Relaxed structures: NdAuPb

The crystal structure of NdAuPb was changed from P63mc to P63/mmc or P-3m1. The composition was held, and the atoms and the lattice relaxed within each structure's symmetry.

NdAuPb (P63/mmc), spin-polarized, unstable to distortion according to a learned potential, relaxed in PBEsol (VASP):
{"group": "P6_3/mmc", "cell": {"a": 4.897, "c": 7.152}, "sites": [["Au", "2d", "1/3", "2/3", 0.75], ["Nd", "2a", 0, 0, 0], ["Pb", "2c", "1/3", "2/3", 0.25]]}
